Relaxed structures: AgSn2As3

In AgSn2As3, a fraction x of the Sn atoms was replaced by Si. Every composition used one cell of 12 atoms with 4 of these sites, and the atoms and the lattice relaxed.

AgSn2As3 (Cc), relaxed in B3LYP (our DFT code):
{"group": "Cc", "cell": {"a": 7.51, "b": 13.159, "c": 7.54, "beta": 108.82}, "sites": [["Ag", "4a", 0.499, 0.4189, 0.4973], ["As", "4a", 0.1043, 0.0846, 0.3618], ["As", "4a", 0.1126, 0.2492, 0.8708], ["As", "4a", 0.1219, 0.4202, 0.3668], ["Sn", "4a", 0.4723, 0.0828, 0.4872], ["Sn", "4a", 0.4956, 0.2489, 0.989]]}

AgSn2As3 (Cc), relaxed in LDA (CP2K):
{"group": "Cc", "cell": {"a": 7.262, "b": 12.691, "c": 7.308, "beta": 109.05}, "sites": [["Ag", "4a", 0.4997, 0.4153, 0.5003], ["As", "4a", 0.0999, 0.0793, 0.3615], ["As", "4a", 0.11, 0.2486, 0.87], ["As", "4a", 0.1288, 0.4191, 0.3672], ["Sn", "4a", 0.4726, 0.0814, 0.4863], ["Sn", "4a", 0.4946, 0.2498, 0.9874]]}

AgSnSiAs3 (P1), relaxed in r2SCAN (our DFT code):
12
Lattice="3.5549 -6.2561 0.045 3.5486 6.2524 0.0351 -2.2655 -0.0041 6.6907" pbc="T T T"
As 3.532 -1.173 2.366
As 3.371 -5.02 2.522
As 3.635 3.149 2.663
Si 2.399 -3.063 3.299
Sn 2.247 0.974 3.315
Ag 2.336 5.284 3.32
As 2.337 -3.005 5.739
As -1.041 -1.034 5.828
As 2.403 0.784 5.954
Si 1.123 -1.12 6.627
Ag 1.318 -5.17 6.674
Sn 1.303 3.083 6.687

AgSnSiAs3 (P1), relaxed in B3LYP (our DFT code):
12
Lattice="3.6167 -6.3699 0.0391 3.6152 6.369 0.0405 -2.3083 0.0011 6.8125" pbc="T T T"
As 3.576 -1.182 2.41
As 3.441 -5.085 2.575
As 3.708 3.201 2.697
Si 2.44 -3.113 3.355
Sn 2.286 1.005 3.377
Ag 2.382 5.391 3.381
As 2.375 -3.053 5.845
As -1.047 -1.071 5.931
As 2.426 0.808 6.058
Si 1.14 -1.133 6.747
Ag 1.339 -5.281 6.801
Sn 1.33 3.147 6.801

AgSnSiAs3 (P1), relaxed in LDA (CP2K):
12
Lattice="3.5085 -6.1605 0.0358 3.5061 6.1591 0.0233 -2.2563 -0.0062 6.6335" pbc="T T T"
As 3.5 -1.152 2.34
As 3.307 -4.994 2.483
As 3.563 3.1 2.612
Si 2.357 -3.029 3.256
Sn 2.206 0.95 3.274
Ag 2.3 5.171 3.3
As 2.291 -2.966 5.681
As -1.072 -0.987 5.772
As 2.39 0.794 5.882
Ag 1.285 -5.064 6.629
Si 1.091 -1.085 6.56
Sn 1.272 3.043 6.612

Ag2SnSi3As6 (P1), relaxed in r2SCAN (our DFT code):
12
Lattice="3.5088 -6.1056 0.0279 3.5062 6.1041 -0.0288 -2.3133 -0.0305 6.592" pbc="T T T"
As 3.265 -4.908 2.355
As 3.475 -1.102 2.369
As 3.557 3.11 2.393
Si 2.345 -2.992 3.221
Sn 2.144 1.022 3.218
Ag 2.322 5.174 3.28
As 2.405 -2.959 5.698
As -1.145 -1.272 5.807
As 2.179 0.88 5.865
Ag 1.223 -5.136 6.388
Si 1.048 -1.138 6.564
Si 1.213 2.96 6.563

AgSi2As3 (Cc), relaxed in B3LYP (our DFT code):
{"group": "Cc", "cell": {"a": 6.964, "b": 12.256, "c": 6.9, "beta": 107.86}, "sites": [["Ag", "4a", 0.0104, 0.0784, 0.0173], ["As", "4a", 0.376, 0.2406, 0.63], ["As", "4a", 0.3781, 0.3982, 0.1262], ["As", "4a", 0.4017, 0.0764, 0.1376], ["Si", "4a", 0.0282, 0.4145, 0.0095], ["Si", "4a", 0.5, 0.243, 0.0066]]}
